Relaxed structures: Sn5SSe4

Films of Sn5SSe4 with (11-20) faces were cut to different thicknesses. Each has the bulk's composition, and bare surfaces. Indices refer to the conventional cell of the ordered crystal (R-3m). On the cubic axes of the simpler crystal in which S and Se aren't told apart, (11-20) is of the type {110}. The in-plane lattice was held at the bulk's, and all atoms relaxed.

The (11-20) surface of Sn5SSe4 (R-3m), 4.2 Å film, relaxed in PBEsol (Quantum ESPRESSO):
20
Lattice="17.1897 0.0001 0 -1.0141 7.1601 0 0 0 15.09" pbc="T T F"
Sn 13.613 0.774 6.511
Sn 6.647 2.042 6.475
Sn -0.507 3.58 6.513
Sn 9.529 5.118 6.475
Sn 2.562 6.386 6.511
Se 1.535 1.403 6.794
Se 11.566 2.942 6.806
Se 4.609 4.219 6.806
Se 14.641 5.758 6.794
S 8.595 0 7.048
S 8.088 3.58 8.042
Se 5.116 0.639 8.284
Se 15.148 2.178 8.296
Se 1.028 4.983 8.296
Se 11.059 6.522 8.284
Sn 0 0 8.577
Sn 10.036 1.538 8.615
Sn 3.07 2.806 8.579
Sn 13.106 4.354 8.579
Sn 6.14 5.622 8.615

The (11-20) surface of Sn5SSe4 (R-3m), 6.3 Å film, relaxed in PBEsol (Quantum ESPRESSO):
30
Lattice="17.1897 0.0001 0 -1.0141 7.1601 0 0 0 17.18" pbc="T T F"
Sn 6.916 2.471 6.364
Sn 9.259 4.689 6.364
Sn 13.758 0.447 6.587
Se 1.561 1.478 6.621
Se 11.273 2.918 6.626
Sn -0.507 3.58 6.607
Se 4.902 4.242 6.626
Se 14.615 5.683 6.621
Sn 2.417 6.713 6.587
S 8.595 0 6.776
Sn 0 0 8.59
Se 5.033 0.656 8.59
Sn 10.003 1.281 8.59
Se 15.16 2.176 8.59
Sn 3.326 2.969 8.59
S 8.088 3.58 8.59
Sn 12.85 4.191 8.59
Se 1.015 4.985 8.59
Sn 6.173 5.879 8.59
Se 11.142 6.504 8.59
S 8.595 0 10.404
Sn 13.758 0.447 10.593
Se 1.561 1.478 10.559
Se 11.273 2.918 10.554
Sn -0.507 3.58 10.573
Se 4.902 4.242 10.554
Se 14.615 5.683 10.559
Sn 2.417 6.713 10.593
Sn 6.916 2.471 10.816
Sn 9.259 4.689 10.816

The (11-20) surface of Sn5SSe4 (R-3m), 8.4 Å film, relaxed in PBEsol (Quantum ESPRESSO):
40
Lattice="17.1897 0.0001 0 -1.0141 7.1601 0 0 0 19.27" pbc="T T F"
Sn 13.634 0.771 6.479
Sn 6.662 2.079 6.456
Sn -0.507 3.58 6.504
Sn 9.514 5.081 6.456
Sn 2.542 6.389 6.479
Se 1.544 1.417 6.573
Se 11.527 2.887 6.648
Se 4.649 4.273 6.648
Se 14.632 5.743 6.573
S 8.595 0 6.852
S 8.088 3.58 8.086
Se 5.098 0.645 8.271
Se 15.151 2.173 8.328
Se 1.024 4.987 8.328
Se 11.078 6.515 8.271
Sn 0 0 8.383
Sn 3.075 2.824 8.408
Sn 13.1 4.336 8.408
Sn 10.024 1.495 8.493
Sn 6.152 5.665 8.493
Sn 6.659 2.085 10.777
Sn 9.517 5.076 10.777
Sn 13.607 0.756 10.862
Se 1.531 1.407 10.942
Sn -0.507 3.58 10.887
Se 14.644 5.753 10.942
Sn 2.568 6.404 10.862
Se 11.585 2.935 10.999
Se 4.591 4.225 10.999
S 8.595 0 11.184
S 8.088 3.58 12.418
Se 5.156 0.693 12.622
Se 11.02 6.467 12.622
Se 15.139 2.163 12.697
Se 1.037 4.997 12.697
Sn 0 0 12.766
Sn 10.021 1.501 12.814
Sn 3.049 2.809 12.791
Sn 13.127 4.351 12.791
Sn 6.154 5.659 12.814
